Orthorhombic IrAg2Zn8 from first principles

The starting structure is a calculated one from the Alexandria database (agm003529970).

r2SCAN: meta-GGA DFT (our DFT code), gave the structure
PBEsol: plane-wave DFT (our DFT code), relaxed for itself
PET-MAD-S 1.6: machine-learned potential, relaxed for itself

Computing times, on virtual CPUs of a shared AMD EPYC server
Method | k-points | One run
r2SCAN (our DFT code) | 8×8×8 | 2.5 min on 1 CPU
r2SCAN (VASP) | 8×8×8 | not given
PBEsol (our DFT code) | 8×8×8 | 90 s on 1 CPU
r2SCAN+SOC (our DFT code) | 8×8×8 | 2.8 min on 4 CPUs
OFR2 (VASP) | 8×8×8 | not given
HISS (our DFT code) | 8×8×8 | 1.9 min on 16 CPUs
HSE06 (our DFT code) | 8×8×8 | 1.7 min on 16 CPUs
PET-MAD-S 1.6 | n/a | under 1 s on 1 CPU
One run is the wall time to compute the 11-atom cell from scratch, at fixed geometry with those k-points, plus any analysis of its bands, orbitals and charges, which differs between methods.

The density of states is a broadened average over interpolated bands, and can be 20% or more from the value at the Fermi level itself.

{"space_group": "Immm (No. 71)", "abc_angstrom": [4.196, 6.787, 11.497], "angles": [90, 90, 90], "sites": [["Zn", "4h", 0, 0.2124, 0.5], ["Zn", "4j", 0.5, 0, 0.1491], ["Zn", "8l", 0, 0.2928, 0.1397], ["Ag", "4i", 0, 0, 0.2967], ["Ir", "2a", 0, 0, 0]]}

Property | r2SCAN | PBEsol | PET-MAD-S 1.6
Formation energy (eV/atom) | −0.082 | −0.077 | −0.110
Volume per atom (Å³) | 14.88 | 14.61 | 14.77
Bulk modulus (GPa) | n/a | 117 | 106
Density of states within 0.4 eV of E_F (states/eV per atom) | 0.24 | 0.26 | n/a
Shear modulus (GPa) | n/a | 33 | 25
Debye temperature from elasticity (K) | n/a | 255 | 223
Highest phonon at Γ (cm⁻¹) | n/a | 214 | 221

It has no band gap in r2SCAN. It has none in HISS or HSE06 either.

At 0 K, PBEsol finds no imaginary vibration at the zone centre.